Relaxed structures: Si2CGe

Films of Si2CGe with (11-20) faces were cut to different thicknesses. Each has the bulk's composition, and bare surfaces. Indices refer to the conventional cell of the ordered crystal (P3m1). The in-plane lattice was held at the bulk's, and all atoms relaxed.

The (11-20) surface of Si2CGe (P3m1), 5.2 Å film, relaxed in PBE (Quantum ESPRESSO):
24
Lattice="11.8152 0 0 0 6.026 0 0 0 16.4853" pbc="T T F"
Ge 0.299 0.542 5.892
Ge 8.535 4.894 5.909
C 5.629 1.07 6.752
Si 1.113 2.581 6.837
Si 9.829 0.759 6.875
Si 3.855 1.138 6.934
Si 6.467 5.49 7.042
C 2.924 2.738 7.398
Si 1.204 0.205 8.243
Si 6.145 2.183 8.243
Ge 8.581 2.385 8.243
C 5.621 4.125 8.243
Ge 11.777 4.142 8.243
Si 3.77 4.195 8.243
Si 9.458 4.674 8.243
C 3.083 5.952 8.243
C 2.924 2.738 9.088
Si 6.467 5.49 9.443
Si 9.829 0.759 9.611
Si 3.855 1.138 9.552
Si 1.113 2.581 9.648
C 5.629 1.07 9.734
Ge 0.299 0.542 10.594
Ge 8.535 4.894 10.576

The (11-20) surface of Si2CGe (P3m1), 7.0 Å film, relaxed in PBE (Quantum ESPRESSO):
32
Lattice="11.8152 0 0 0 6.026 0 0 0 18.228" pbc="T T F"
Ge 0.265 0.622 5.616
Ge 8.372 4.859 5.707
Si 9.717 0.65 6.525
Si 1.214 2.531 6.74
C 5.658 0.997 7.014
C 3.002 2.742 7.046
Si 6.42 5.376 7.124
Si 3.881 1.162 7.165
Si 1.152 0.151 7.975
Si 9.628 4.543 7.985
Ge 8.737 2.246 8.124
Ge 0.148 4.045 8.214
C 5.589 4.102 8.238
C 3.045 5.934 8.249
Si 6.274 2.218 8.264
Si 3.65 4.019 8.271
Ge 0.148 1.033 10.014
Si 3.65 1.006 9.957
C 5.589 1.089 9.99
C 3.045 2.921 9.979
Si 6.274 5.231 9.964
Ge 8.737 5.259 10.104
Si 9.628 1.53 10.243
Si 1.152 3.164 10.253
Si 6.42 2.363 11.104
Si 3.881 4.175 11.063
C 5.658 4.01 11.214
C 3.002 5.755 11.182
Si 1.214 5.544 11.488
Si 9.717 3.663 11.703
Ge 8.372 1.846 12.521
Ge 0.265 3.635 12.612

The (11-20) surface of Si2CGe (P3m1), 8.7 Å film, relaxed in PBE (Quantum ESPRESSO):
40
Lattice="11.8152 0 0 0 6.026 0 0 0 19.9706" pbc="T T F"
Ge 0.333 0.533 5.622
Ge 8.298 4.777 5.69
Si 9.703 0.571 6.443
Si 1.274 2.506 6.641
C 5.659 0.951 7.045
C 3.035 2.73 7.081
Si 3.895 1.144 7.234
Si 6.434 5.351 7.191
Si 9.618 4.487 7.926
Si 1.193 0.143 8.021
Ge 8.708 2.211 7.955
Ge 0.155 4.05 8.012
Si 6.26 2.147 8.355
Si 3.659 3.99 8.375
C 5.596 4.07 8.382
C 3.072 5.936 8.385
Ge 0.153 1.009 9.985
Si 3.675 1.068 9.985
C 5.638 1.182 9.985
Si 9.623 1.402 9.985
Si 1.139 3.135 9.985
C 3.076 3.064 9.985
Si 6.165 5.156 9.985
Ge 8.625 5.268 9.985
Si 6.26 2.147 11.615
Si 3.659 3.99 11.595
C 5.596 4.07 11.588
C 3.072 5.936 11.586
Si 1.193 0.143 11.95
Ge 8.708 2.211 12.015
Ge 0.155 4.05 11.958
Si 9.618 4.487 12.045
Si 3.895 1.144 12.737
Si 6.434 5.351 12.78
C 5.659 0.951 12.926
C 3.035 2.73 12.89
Si 1.274 2.506 13.329
Si 9.703 0.571 13.527
Ge 0.333 0.533 14.349
Ge 8.298 4.777 14.281
